Crystal record: FePd3 (P4/mmm)

This crystal was modelled from FeCo3 (P4/mmm; itself made from Co by substitution) by replacing Co by Pd.

Method
VASP relaxed the cell in PBEsol, with PBE PAW potentials (Fe, Pd), a 450 eV cutoff, Gaussian smearing of 0.1 eV. A copy was also relaxed with the machine-learned potential PET-OMat-S.

Computing times, on virtual CPUs of a shared server
Method | k-points | One run
PBEsol (VASP) | 14×14×5 | 1.7 min on 1 CPU
r2SCAN (VASP) | 14×14×5 | 4.9 min on 2 CPUs
PET-OMat-S | n/a | under 1 s on 1 CPU
One run is the wall time to compute the 4-atom cell from scratch, at fixed geometry with those k-points, plus any analysis of its bands, orbitals and charges, which differs between methods.

The plasma energy is the unscreened one, from the bands' slopes on the Fermi surface, which was sampled on a fine grid of its own, and not on the k-mesh. It is not the plasmon's energy, which is shifted by transitions between bands. Among metals that have been measured, Drude fits to optical data mostly come within 10% of such values for simple and noble metals. They are up to about 40% lower for transition metals and their compounds, and lower still for strongly correlated ones. The mean over directions is a root mean square. Bulk FePd3 was computed with parallel spins. At its relaxed geometry under PBEsol, the lower of two antiparallel starts ends about 20 meV per magnetic atom lower, so the moment, gap and stability given are not the ground state's.

Structure
data_FePd3
_symmetry_space_group_name_H-M 'P4/mmm'
_symmetry_Int_Tables_number 123
_cell_length_a 2.708
_cell_length_b 2.708
_cell_length_c 7.582
_cell_angle_alpha 90
_cell_angle_beta 90
_cell_angle_gamma 90
loop_
_atom_site_label
_atom_site_fract_x
_atom_site_fract_y
_atom_site_fract_z
Fe1 0 0 0
Pd1 0.5 0.5 0.2334
Pd2 0 0 0.5

Properties
Method | Formation energy (eV/atom) | Spin moment per atom (μB) | Volume per atom (Å³) | Drude plasma energy (mean over directions), in eV
PBEsol | −0.074 | 0.98 | 13.90 | 6.51
PET-OMat-S | −0.098 | n/a | 14.58 | n/a

It has no band gap in PBEsol, and the states at the Fermi level are mainly Pd d and Fe d.

Experiment
The measured bulk modulus is 176.8 GPa (Ridley et al., 2019; on samples of about this composition whose sites are disordered), while PBEsol gives 198 GPa. The measured saturation moment per atom is 1.004 μB (quoted by Burzo et al., 2010; on samples of about this composition whose sites are disordered; it includes the orbital moment), while PBEsol gives 0.98 μB. The measured ordered moment of Fe is 2.98 μB (quoted by Burzo et al., 2010; on samples of about this composition whose sites are disordered; it includes the orbital moment), while PBEsol gives 3.02 μB.

Stability
At 0 K, PBEsol finds no imaginary vibration at the zone centre.